WCoNi2Si8 (P4mm)

WCoNi2Si8 was modelled from RuCoNi2Si8 (P4mm; itself made from NiSi2 by substitution) by replacing Ru by W.

The geometry is from PBE (VASP, 450 eV cutoff) under symmetry constraints. Values from the machine-learned potential PET-OMat-S follow a separate relaxation.

Computing times, on virtual CPUs of a shared server
Method | k-points | One run
PBE (VASP) | 8×8×3 | 1.8 min on 2 CPUs
PET-OMat-S | n/a | under 1 s on 1 CPU
One run is the wall time to compute the 12-atom cell from scratch, at fixed geometry with those k-points, plus any analysis of its bands, orbitals and charges, which differs between methods.

The density of states is a broadened average over interpolated bands, and can be 20% or more from the value at the Fermi level itself. The properties listed below are for a state with no moment on Co or Ni.

The crystal is tetragonal (P4mm). Its primitive cell in fractional coordinates:
a, b, c = 3.683, 3.683, 12.226 Å; α, β, γ = 90°, 90°, 90°
Si 0.5 0 0.1146
Si 0.5 0 0.351
Si 0 0.5 0.351
Si 0 0.5 0.6541
Si 0.5 0 0.6541
Si 0.5 0 0.8805
Si 0 0.5 0.8805
Si 0 0.5 0.1146
Co 0.5 0.5 0.7694
Ni 0 0 0.0001
Ni 0.5 0.5 0.231
W 0 0 0.4992

Formation energy (eV/atom): PBE gives −0.263, PET-OMat-S gives −0.264
Volume per atom (Å³): PBE gives 13.82, PET-OMat-S gives 13.75
Bulk modulus (GPa): PET-OMat-S gives 165
Density of states within 0.4 eV of E_F (states/eV per atom): PBE gives 0.30

It has no band gap in PBE. The tight-binding model GFN1-xTB disagrees on the volume per atom, giving 15.60 Å³.

At 0 K, PET-OMat-S finds no imaginary vibration in a supercell of 48 atoms.